Relaxed structures: Zn2SSe

Films of Zn2SSe with (11-20) faces were cut to different thicknesses. Each has the bulk's composition, and bare surfaces. The in-plane lattice was held at the bulk's, and all atoms relaxed.

Zn2SSe (P3m1), relaxed in LDA (GPAW):
{"group": "P3m1", "cell": {"a": 3.828, "c": 12.555}, "sites": [["S", "1a", 0, 0, 0.9333], ["S", "1b", "1/3", "2/3", 0.6929], ["Se", "1b", "1/3", "2/3", 0.1812], ["Se", "1c", "2/3", "1/3", 0.4416], ["Zn", "1a", 0, 0, 0.75], ["Zn", "1b", "1/3", "2/3", 0.5111], ["Zn", "1b", "1/3", "2/3", 0.9895], ["Zn", "1c", "2/3", "1/3", 0.2504]]}

The (11-20) surface of Zn2SSe (P3m1), 3.8 Å film, relaxed in LDA (GPAW):
16
Lattice="12.5552 0 0 0 6.6304 0 0 0 14.9216" pbc="T T F"
Se 10.327 1.141 6.226
Se 7.155 5.588 6.257
S 4.017 1.13 6.417
S 0.945 3.209 6.48
Zn 6.107 0.868 7.132
Zn 12.486 1.334 7.113
Zn 3.023 2.949 7.221
Zn 9.3 5.883 7.164
Zn 3.023 6.264 7.701
Zn 9.3 2.568 7.757
Zn 6.107 4.183 7.79
Zn 12.486 4.65 7.809
S 0.945 6.524 8.442
S 4.017 4.445 8.505
Se 7.155 2.273 8.665
Se 10.327 4.456 8.696

The (11-20) surface of Zn2SSe (P3m1), 5.8 Å film, relaxed in LDA (GPAW):
24
Lattice="12.5552 0 0 0 6.6304 0 0 0 16.8433" pbc="T T F"
Se 10.255 1.275 6.269
Se 7.059 5.401 6.299
S 3.874 0.995 6.44
S 0.907 3.37 6.482
Zn 6.036 0.791 6.863
Zn 12.493 1.41 6.919
Zn 9.278 5.879 6.869
Zn 3.032 2.971 6.974
Zn 3.204 0.026 8.422
Zn 9.552 2.122 8.422
Se 7.117 2.217 8.422
Zn 0.226 4.392 8.422
S 3.999 4.443 8.422
Se 10.339 4.425 8.422
Zn 6.334 4.506 8.422
S 0.882 6.616 8.422
Zn 12.493 1.41 9.924
Zn 3.032 2.971 9.87
Zn 6.036 0.791 9.981
Zn 9.278 5.879 9.974
S 3.874 0.995 10.403
S 0.907 3.37 10.362
Se 7.059 5.401 10.544
Se 10.255 1.275 10.575

The (11-20) surface of Zn2SSe (P3m1), 7.7 Å film, relaxed in LDA (GPAW):
32
Lattice="12.5552 0 0 0 6.6304 0 0 0 18.7649" pbc="T T F"
Se 10.273 1.227 6.199
Se 7.051 5.443 6.249
S 3.863 1.026 6.438
S 0.894 3.328 6.514
Zn 6.008 0.79 6.917
Zn 9.245 5.9 6.936
Zn 12.46 1.391 7.01
Zn 2.998 2.956 7.098
Zn 9.503 2.176 8.25
Zn 6.271 4.472 8.283
Zn 3.191 6.629 8.347
Se 7.089 2.216 8.44
Zn 0.17 4.417 8.355
S 3.965 4.435 8.492
Se 10.304 4.443 8.465
S 0.879 6.614 8.472
S 3.965 1.12 10.273
Se 10.304 1.128 10.3
S 0.879 3.299 10.293
Se 7.089 5.532 10.325
Zn 0.17 1.102 10.41
Zn 3.191 3.314 10.418
Zn 6.271 1.157 10.482
Zn 9.503 5.491 10.515
Zn 2.998 6.272 11.667
Zn 9.245 2.585 11.828
Zn 6.008 4.105 11.848
Zn 12.46 4.706 11.755
S 0.894 0.012 12.251
S 3.863 4.342 12.327
Se 7.051 2.127 12.516
Se 10.273 4.543 12.565

The (11-20) surface of Zn2SSe (P3m1), 9.6 Å film, relaxed in LDA (GPAW):
40
Lattice="12.5552 0 0 0 6.6304 0 0 0 20.6865" pbc="T T F"
Se 10.261 1.241 6.217
Se 7.027 5.424 6.245
S 3.831 1.008 6.478
S 0.875 3.333 6.548
Zn 5.988 0.776 6.885
Zn 9.227 5.899 6.884
Zn 12.449 1.388 7.018
Zn 2.981 2.953 7.099
Zn 9.494 2.171 8.289
Zn 6.262 4.475 8.305
Zn 3.177 0.009 8.418
Se 7.08 2.221 8.382
Zn 0.168 4.406 8.416
Se 10.303 4.433 8.386
S 3.96 4.446 8.472
S 0.87 6.604 8.478
Zn 0.154 1.12 10.343
S 3.921 1.103 10.343
Zn 6.221 1.13 10.343
Se 10.295 1.156 10.343
S 0.889 3.322 10.343
Zn 3.211 3.318 10.343
Se 7.059 5.513 10.343
Zn 9.472 5.531 10.343
S 3.96 4.446 12.214
S 0.87 6.604 12.208
Zn 3.177 0.009 12.268
Se 7.08 2.221 12.305
Zn 0.168 4.406 12.271
Se 10.303 4.433 12.3
Zn 9.494 2.171 12.398
Zn 6.262 4.475 12.381
Zn 2.981 2.953 13.587
Zn 12.449 1.388 13.668
Zn 5.988 0.776 13.802
Zn 9.227 5.899 13.803
S 0.875 3.333 14.139
S 3.831 1.008 14.209
Se 7.027 5.424 14.442
Se 10.261 1.241 14.469
